Computed properties of Hf3RhMn2Al3 (P-62m)

This crystal was derived from Hf3RhCo2Al3 (P-62m) by replacing Co by Mn.

Method
We optimised the atoms and lattice with plane-wave r2SCAN in our DFT code, keeping the symmetry. We then ran LDA+SOC (VASP) on the result. For comparison we relaxed it with PBEsol (our DFT code).

Computing times, on virtual CPUs of a shared AMD EPYC server
Method | k-points | One run
r2SCAN (our DFT code) | 6×6×10 | 2 min on 2 CPUs
PBEsol (our DFT code) | 6×6×10 | 2.8 min on 1 CPU
LDA+SOC (VASP) | 6×6×10 | not given
r2SCAN+rVV10 (our DFT code) | 6×6×10 | 1.9 min on 1 CPU
One run is the wall time to compute the 9-atom cell from scratch, at fixed geometry with those k-points, plus any analysis of its bands, orbitals and charges, which differs between methods.

r2SCAN tends to overstate a metal's moments. The formation energy's elemental references include antiferromagnetic fcc Mn. The density of states is a broadened average over interpolated bands, and can be 20% or more from the value at the Fermi level itself. The spins were started parallel, and another order may lie lower.

Properties
Property | Method and value
Formation energy (eV/atom) | r2SCAN gives −0.487, PBEsol gives −0.451
Spin moment per atom (μB) | r2SCAN gives 0.53, PBEsol gives 0.28, LDA+SOC gives 0.26
Volume per atom (Å³) | r2SCAN gives 16.83, PBEsol gives 15.93
Bulk modulus (GPa) | r2SCAN gives 123, PBEsol gives 129
Density of states at E_F (states/eV per atom) | r2SCAN gives 0.68, PBEsol gives 0.78, LDA+SOC gives 0.89
Shear modulus (GPa) | r2SCAN gives 44, PBEsol gives 47

It has no band gap in r2SCAN, and the states at the Fermi level are mainly Hf d and Mn d. The hybrid HSE06 in our DFT code has no result, as it relaxes the crystal to another structure.

Stability
At 0 K, PBEsol finds no imaginary vibration at the zone centre, though the machine-learned potential MACE-MPA-0 finds a vibration that is very soft or unstable.

Structure
data_Hf3RhMn2Al3
_symmetry_space_group_name_H-M 'P-62m'
_symmetry_Int_Tables_number 189
_cell_length_a 6.956
_cell_length_b 6.956
_cell_length_c 3.614
_cell_angle_alpha 90
_cell_angle_beta 90
_cell_angle_gamma 120
loop_
_atom_site_label
_atom_site_fract_x
_atom_site_fract_y
_atom_site_fract_z
Al1 0 0.2553 0.5
Mn1 0.3333 0.6667 0.5
Rh1 0 0 0
Hf1 0 0.5935 0